Tetragonal Rb2AuSbI6 from first principles

Rb2AuSbI6 was built from Cs2AgBiI6 (P4/mmm; itself made from CsSnI3 by substitution) by replacing Bi by Sb, then replacing Cs by Rb, then replacing Ag by Au.

How was it computed?
We optimised the atoms and lattice with plane-wave PBEsol in GPAW, keeping the symmetry. For comparison we relaxed it with the machine-learned potential MACE-MPA-0.

Computing times, on virtual CPUs of a shared server
Method | k-points | One run
PBEsol (GPAW) | 6×6×3 | 3.6 min on 2 CPUs
MS2 (GPAW) | 6×6×3 | 8.6 min on 8 CPUs
HSE06+D3(BJ) (VASP) | 3×3×2 | not given
MACE-MPA-0 | n/a | under 1 s on 1 CPU
One run is the wall time to compute the 10-atom cell from scratch, at fixed geometry with those k-points, plus any analysis of its bands, orbitals and charges, which differs between methods.

A machine-learned potential finds that this structure, once disturbed, distorts and gains at least 62 meV per atom. The density of states is a broadened average over interpolated bands, and can be 20% or more from the value at the Fermi level itself. The orbitals' densities at the program's own Fermi level add up to more than the PBEsol density of states. Two such values in three are over 10% too low, and some by half. The formation energy's elemental references include the I2 molecule.

What does the calculation predict?
Property | Method and value
Formation energy (eV/atom) | PBEsol gives −0.881, MACE-MPA-0 gives −0.856
Volume per atom (Å³) | PBEsol gives 41.02, MACE-MPA-0 gives 44.64
Bulk modulus (GPa) | MACE-MPA-0 gives 16
Density of states at E_F (states/eV per atom) | PBEsol gives 0.20

It has no band gap in PBEsol, and the states at the Fermi level are mainly I p, Au d and Sb p.

What is known of its stability?
At 0 K, MACE-MPA-0 finds a vibration that is very soft or unstable.

Where are the atoms?
{"space_group": "P4/mmm (No. 123)", "abc_angstrom": [5.881, 5.881, 11.86], "angles": [90, 90, 90], "sites": [["Au", "1a", 0, 0, 0], ["I", "2g", 0, 0, 0.2471], ["I", "2f", 0, 0.5, 0], ["I", "2e", 0, 0.5, 0.5], ["Rb", "2h", 0.5, 0.5, 0.2118], ["Sb", "1b", 0, 0, 0.5]]}